Computed properties of Ag2HgGeSeTe3 (Aem2)

This crystal was built from Ag2HgGeSeTe3 (Cm) by rearranging the Se and Te atoms into a pattern of space group Cm.

VASP relaxed the cell in r2SCAN, with PBE PAW potentials (Ge_d, Se, Ag, Te, Hg), a 500 eV cutoff, Gaussian smearing of 0.1 eV. That geometry also served for the hybrid HSE06 (VASP). A copy was also relaxed with PBEsol (VASP) and the machine-learned potential PET-OMat-S.

Computing times, on virtual CPUs of a shared Intel Xeon server
Method | k-points | One run
r2SCAN (VASP) | 5×5×4 | not given
r2SCAN (GPAW) | 5×5×4 | 35 min on 8 CPUs
PBEsol (VASP) | 5×5×4 | not given
MS-PBEl (VASP) | 5×5×4 | not given
HSE06 (VASP) | 3×3×2 | not given
PET-OMat-S | n/a | under 1 s on 1 CPU
One run is the wall time to compute the 16-atom cell from scratch, at fixed geometry with those k-points, plus any analysis of its bands, orbitals and charges, which differs between methods.

Spin-orbit coupling is left out of the properties listed below, though the crystal holds Hg and Te.

data_Ag2HgGeSeTe3
_symmetry_space_group_name_H-M 'Aem2'
_symmetry_Int_Tables_number 39
_cell_length_a 8.838
_cell_length_b 8.927
_cell_length_c 12.486
_cell_angle_alpha 90
_cell_angle_beta 90
_cell_angle_gamma 90
loop_
_atom_site_label
_atom_site_fract_x
_atom_site_fract_y
_atom_site_fract_z
Ge1 0.7395 0.25 0.4887
Se1 0.52 0.25 0.3756
Te1 0.0199 0.25 0.8643
Ag1 0 0 0.234
Ag2 0.5 0 0.2655
Te2 0.262 0.0188 0.1182
Hg1 0.2467 0.25 0.4959

Hg has 1 Se at 2.84 and 3 Te at 2.85 to 2.87 Å; Ge has 1 Se at 2.40 and 3 Te at 2.62 to 2.63 Å.

Property | r2SCAN | HSE06 | PBEsol | PET-OMat-S
Band gap (eV) | 0.00 | 0.24 | 0.00 | n/a
Formation energy (eV/atom) | −0.151 | n/a | −0.081 | −0.135
Volume per atom (Å³) | 30.78 | n/a | 29.85 | 31.80
Bulk modulus (GPa) | n/a | n/a | n/a | 39

It has no band gap in r2SCAN.

At 0 K, PET-OMat-S finds no imaginary vibration at the zone centre.